Crystal record: Fe5Si7 (I4mm)

This crystal was derived from Fe5Sn7 (I4mm) by replacing Sn by Si.

The geometry is from r2SCAN (VASP, 500 eV cutoff) under symmetry constraints. Values from PBEsol (GPAW) and the machine-learned potential MACE-MPA-0 follow a separate relaxation.

Computing times, on virtual CPUs of a shared Intel Xeon server
Method | k-points | One run
r2SCAN (VASP) | 6×6×6 | not given
PBEsol (GPAW) | 6×6×6 | 2 min on 6 CPUs
MS-PBEl (VASP) | 6×6×6 | not given
MACE-MPA-0 | n/a | under 1 s on 1 CPU
PBEsol+DMFT (w2dynamics) | 8×8×8 | not given
One run is the wall time to compute the 12-atom cell from scratch, at fixed geometry with those k-points, plus any analysis of its bands, orbitals and charges, which differs between methods. DMFT's k-points and times are for primitive cells, which can have fewer atoms, and one run covers its bands and all the iterations of its loop.

r2SCAN tends to overstate a metal's moments. The density of states is a broadened average over interpolated bands, and can be 20% or more from the value at the Fermi level itself. Bulk Fe5Si7 was computed with parallel spins. At its relaxed geometry under PBEsol, one antiparallel start ends within 15 meV per magnetic atom, so the true order is left open. That test may not hold for r2SCAN, which finds much larger moments.

The crystal is tetragonal (I4mm). Its primitive cell in POSCAR format:
Fe5Si7
1.0
-3.6359 3.6359 2.8563
3.6359 -3.6359 2.8563
3.6359 3.6359 -2.8563
Fe Si
5 7
Direct
0.0086 0.0086 0
0.9273 0.6883 0.239
0.6883 0.9273 0.239
0.4492 0.6883 0.761
0.6883 0.4492 0.761
0.3913 0.3913 0
0.9363 0.4363 0.5
0.4363 0.9363 0.5
0.2253 0.2253 0.4304
0.7949 0.2253 0
0.7949 0.7949 0.5696
0.2253 0.7949 0

Property | r2SCAN | PBEsol | MACE-MPA-0
Formation energy (eV/atom) | −0.099 | −0.405 | −0.330
Spin moment per atom (μB) | 0.43 | 0.16 | n/a
Volume per atom (Å³) | 12.59 | 12.36 | 12.72
Bulk modulus (GPa) | n/a | n/a | 148
Density of states within 0.4 eV of E_F (states/eV per atom) | 0.53 | 0.82 | n/a

It has no band gap in r2SCAN, and the states at the Fermi level are mainly Fe d. r2SCAN-L in the program VASP has no result, as it failed a test of convergence. Dynamical mean-field theory (PBEsol+DMFT in w2dynamics; U = 6.6 eV and J = 0.82 eV on Fe d) describes the paramagnet at 600 K. Such results depend on U and J. The paramagnet is a Fermi liquid. It has a mass enhancement of 1.5 and no large unscreened d moment.

At 0 K, MACE-MPA-0 finds no imaginary vibration at the zone centre.